Computed properties of Bi4S3Te3 (C2/m)

The starting structure is that of Bi2Te3 (R-3m), with half of the Te replaced by S in one ordered arrangement.

PBE+D3(BJ): plane-wave DFT, gave the structure
PET-MAD-S 1.6+D3(BJ): machine-learned potential, relaxed for itself
r2SCAN+D4: meta-GGA DFT, at the PBE+D3(BJ) geometry

Computing times, on virtual CPUs of a shared Intel Xeon (Granite Rapids) server
Method | k-points | One run
PBE+D3(BJ) | 7×4×7 | 67 s on 6 CPUs
r2SCAN+D4 | 7×4×7 | 2.5 min on 2 CPUs
PET-MAD-S 1.6+D3(BJ) | n/a | under 1 s on 1 CPU
One run is the wall time to compute the 10-atom cell from scratch, at fixed geometry with those k-points, plus any analysis of its bands, orbitals and charges, which differs between methods.

Spin-orbit coupling is left out of the properties listed below, though the crystal holds Bi and Te. The formation energy's elemental references include the S8 molecule.

Band gap (eV): PBE+D3(BJ) gives 0.18, r2SCAN+D4 gives 0.41
Formation energy (eV/atom): PBE+D3(BJ) gives −0.332, PET-MAD-S 1.6+D3(BJ) gives −0.374
Volume per atom (Å³): PBE+D3(BJ) gives 29.71, PET-MAD-S 1.6+D3(BJ) gives 30.33
Bulk modulus (GPa): PET-MAD-S 1.6+D3(BJ) gives 32
Harmonic-mean electron mass (m_e): r2SCAN+D4 gives 0.150
Harmonic-mean hole mass (m_e): r2SCAN+D4 gives 0.11

The PBE+D3(BJ) gap is so narrow that the bands may be crossed or inverted.

At 0 K, PET-MAD-S 1.6+D3(BJ) finds no imaginary vibration in a supercell of 80 atoms.

data_Bi4S3Te3
_symmetry_space_group_name_H-M 'C2/m'
_symmetry_Int_Tables_number 12
_cell_length_a 19.56
_cell_length_b 4.2
_cell_length_c 7.277
_cell_angle_alpha 90
_cell_angle_beta 96.28
_cell_angle_gamma 90
loop_
_atom_site_label
_atom_site_fract_x
_atom_site_fract_y
_atom_site_fract_z
S1 0.1753 0 0.3886
S2 0 0.5 0.5
Te1 0 0 0
Te2 0.3132 0 0.1214
Bi1 0.0951 0 0.6738
Bi2 0.6041 0 0.2121

Bi has 3 S at 2.74 to 3.08 and 3 Te at 3.04 to 3.20 Å.